Relaxed structures: Ba2MgWO6

One point defect at a time was put into Ba2MgWO6: Ba vacancy; H interstitial. The perfect cell has 30 atoms. Its lattice was held, and the atoms relaxed.

Ba2MgWO6 (Fm-3m), relaxed in PBE (Quantum ESPRESSO):
{"group": "Fm-3m", "cell": {"a": 8.193}, "sites": [["Ba", "8c", 0.25, 0.25, 0.25], ["Mg", "4b", 0, 0, 0.5], ["O", "24e", 0, 0, 0.2381], ["W", "4a", 0, 0, 0]]}

A neutral Ba vacancy in Ba2MgWO6 (Fm-3m), 30-atom cell, spin-polarized, relaxed in PBE (Quantum ESPRESSO):
{"group": "I-4m2", "cell": {"a": 5.793, "c": 24.579}, "sites": [["Ba", "2d", 0, 0.5, 0.75], ["Ba", "4f", 0, 0.5, 0.0868], ["Ba", "4f", 0, 0.5, 0.5826], ["Mg", "2b", 0, 0, 0.5], ["Mg", "4e", 0, 0, 0.1687], ["O", "4e", 0, 0, 0.0793], ["O", "4e", 0, 0, 0.2537], ["O", "4e", 0, 0, 0.4134], ["O", "8g", 0.2377, 0.2377, 0], ["O", "16j", 0.2323, 0.241, 0.6648], ["W", "2a", 0, 0, 0], ["W", "4e", 0, 0, 0.3294]]}

A neutral H interstitial in Ba2MgWO6 (Fm-3m), 30-atom cell, spin-polarized, relaxed in PBE (Quantum ESPRESSO):
31
Lattice="-4.0966 2.8967 2.8967 -4.0966 -2.8967 -2.8967 0 -5.7934 11.5869" pbc="T T T"
O -4.052 -1.5 -1.485
W -8.143 0.006 0.024
O -6.173 0.016 0.018
Mg -4.04 -0.001 0.031
O -1.907 0.009 0.014
O -4.037 -4.264 1.523
O -4.037 -1.496 1.532
O -4.037 1.523 1.53
O -6.004 -2.883 2.906
W -4.047 -2.873 2.902
O -2.077 -2.878 2.912
Ba -6.091 0.006 2.923
Ba -1.994 0.026 2.903
O -4.027 -4.24 4.298
O -4.052 -1.485 4.294
O -4.037 1.532 4.298
Ba -2.014 -2.801 5.683
Ba -6.108 -2.858 5.779
Mg -4.04 0.031 5.792
Mg -3.93 -5.709 5.877
O -4.027 -7.289 7.347
O -3.958 -4.246 7.341
O -4.011 -1.495 7.359
H -1.651 -3.526 8.061
Ba -6.108 -5.808 8.729
O -6.04 -2.91 8.677
W -4.149 -2.867 8.72
O -1.979 -2.856 8.731
Ba -2.014 -5.904 8.786
O -4.011 -4.228 10.092
O -4.198 -1.45 10.137
